Monoclinic Pt2NiPd2 from first principles

Pt2NiPd2 was modelled from Pt2Ni3 (C2/m; itself made from Ni by substitution) by replacing 66.7% of the Ni by Pd in an ordered pattern.

The geometry is from PBEsol (VASP, 450 eV cutoff) under symmetry constraints. Values from the machine-learned potential PET-OMat-S follow a separate relaxation.

Computing times, on virtual CPUs of a shared Intel Xeon server
Method | k-points | One run
PBEsol (VASP) | 13×13×10 | 4.3 min on 8 CPUs
PET-OMat-S | n/a | under 1 s on 1 CPU
One run is the wall time to compute the 5-atom cell from scratch, at fixed geometry with those k-points, plus any analysis of its bands, orbitals and charges, which differs between methods.

The density of states is a broadened average over interpolated bands, and can be 20% or more from the value at the Fermi level itself. Bulk Pt2NiPd2 was computed with parallel spins. At its relaxed geometry under PBEsol, one antiparallel start ends about 30 meV per magnetic atom higher, and no other order was tried.

Monoclinic, Cm (No. 8), with a = 8.537 Å, b = 3.828 Å, c = 6.044 Å, β = 134.9°
Ni 2a (0.097, 0, 0.296)
Pd 2a (0.498, 0, 0.496), 2a (0.898, 0, 0.700)
Pt 2a (0.304, 0, 0.903), 2a (0.703, 0, 0.105)

Property | Method and value
Formation energy (eV/atom) | PBEsol gives −0.016, PET-OMat-S gives −0.034
Spin moment per atom (μB) | PBEsol gives 0.35
Volume per atom (Å³) | PBEsol gives 14.00, PET-OMat-S gives 14.60
Bulk modulus (GPa) | PET-OMat-S gives 193
Density of states within 0.4 eV of E_F (states/eV per atom) | PBEsol gives 1.55

It has no band gap in PBEsol, and the states at the Fermi level are mainly Pt d, Pd d and Ni d. The force field EAM disagrees on the bulk modulus, giving 253 GPa.

At 0 K, PET-OMat-S finds no imaginary vibration in a supercell of 40 atoms. Its PBEsol energy of mixing from Pt2Ni3 and Pt2Pd3 in the C2/m structure is +23 meV/atom.